Relaxed structures: NbW2Mo

Films of NbW2Mo with (010) faces were cut to different thicknesses. Each has the bulk's composition, and bare surfaces. Indices refer to the conventional cell of the ordered crystal (Imm2). The in-plane lattice was held at the bulk's, and all atoms relaxed.

The (010) surface of NbW2Mo (Imm2), 4.5 Å film, relaxed in PBE (Quantum ESPRESSO):
8
Lattice="9.0474 0 0 0 3.2004 0 0 0 15.2714" pbc="T T F"
Nb 4.53 1.6 6.408
Mo 2.191 0 6.6
W 6.852 0 6.646
W 9.046 1.6 6.686
W 4.522 0 8.586
W 2.328 1.6 8.626
Mo 6.715 1.6 8.671
Nb 0.006 0 8.863

The (010) surface of NbW2Mo (Imm2), 6.8 Å film, relaxed in PBE (Quantum ESPRESSO):
12
Lattice="9.0474 0 0 0 3.2004 0 0 0 17.5428" pbc="T T F"
Nb 4.527 1.6 6.485
W 9.041 1.6 6.537
Mo 2.214 0 6.608
W 6.837 0 6.612
W 4.526 0 8.771
Nb 9.041 0 8.771
W 2.288 1.6 8.771
Mo 6.762 1.6 8.771
Mo 2.214 0 10.935
W 6.837 0 10.931
W 9.041 1.6 11.006
Nb 4.527 1.6 11.058

The (010) surface of NbW2Mo (Imm2), 9.1 Å film, relaxed in PBE (Quantum ESPRESSO):
16
Lattice="9.0474 0 0 0 3.2004 0 0 0 19.8143" pbc="T T F"
Nb 4.529 1.6 6.481
Mo 2.203 0 6.612
W 6.844 0 6.632
W 9.044 1.6 6.58
W 4.526 0 8.729
Nb 9.039 0 8.813
W 2.281 1.6 8.751
Mo 6.77 1.6 8.777
Mo 2.246 0 11.037
Nb 4.516 1.6 11.001
W 6.805 0 11.063
W 0.002 1.6 11.086
W 4.52 0 13.234
W 2.321 1.6 13.182
Mo 6.727 1.6 13.203
Nb 0.006 0 13.333
